Ge7SSe5Te (R3m)

The starting structure is that of GeSe (Fm-3m), with 1/7 of the Se replaced by Te and 1/7 of the Se replaced by S in one ordered arrangement.

How was it computed?
VASP relaxed the cell in r2SCAN, with PBE PAW potentials (S, Ge_d, Se, Te), a 500 eV cutoff, Gaussian smearing of 0.1 eV. That geometry also served for the hybrid HSE06 (VASP). A copy was also relaxed with PBEsol (VASP).

Computing times, on virtual CPUs of a shared AMD EPYC server
Method | k-points | One run
r2SCAN (VASP) | 10×10×10 | 10 min on 16 CPUs
PBEsol (VASP) | 10×10×10 | 6.7 min on 16 CPUs
SCAN+rVV10 (VASP) | 10×10×10 | 9.8 min on 16 CPUs
HSE06 (VASP) | 4×4×4 | 56 min on 16 CPUs
One run is the wall time to compute the 14-atom cell from scratch, at fixed geometry with those k-points, plus any analysis of its bands, orbitals and charges, which differs between methods. Semilocal runs correct the energies, forces and stresses of HSE06 (VASP) for a coarse k-mesh, and a single run's time leaves them out.

Spin-orbit coupling is left out of the properties listed below, though the crystal holds Te. The formation energy's elemental references include the S8 molecule. The HSE06 k-mesh is coarse, which can put its gap about 0.1 eV off.

Where are the atoms?
The crystal is trigonal (R3m). Its primitive cell in fractional coordinates:
a, b, c = 3.937, 3.937, 25.012 Å; α, β, γ = 94.51°, 94.51°, 60°
S 0.5054 0.5054 0.5163
Ge 0.9965 0.9965 0.9894
Ge 0.2824 0.2824 0.8471
Ge 0.5682 0.5682 0.7046
Ge 0.8544 0.8544 0.5632
Ge 0.1431 0.1431 0.4292
Ge 0.4242 0.4242 0.2727
Ge 0.7105 0.7105 0.1315
Se 0.6454 0.6454 0.9361
Se 0.9313 0.9313 0.7938
Se 0.2171 0.2171 0.6514
Se 0.0733 0.0733 0.2199
Se 0.3595 0.3595 0.0784
Te 0.7888 0.7888 0.3664

What is known of its stability?
At 0 K, the machine-learned potential PET-OMAD-S finds no imaginary vibration in a supercell of 56 atoms.

What does the calculation predict?
Property | Method and value
Band gap (eV) | r2SCAN gives 0.46, HSE06 gives 0.63, PBEsol gives 0.29
Formation energy (eV/atom) | r2SCAN gives −0.142, PBEsol gives −0.218
Volume per atom (Å³) | r2SCAN gives 23.89, PBEsol gives 22.08
Harmonic-mean electron mass (m_e) | r2SCAN gives 0.254

In r2SCAN the conduction edge is mainly Ge p.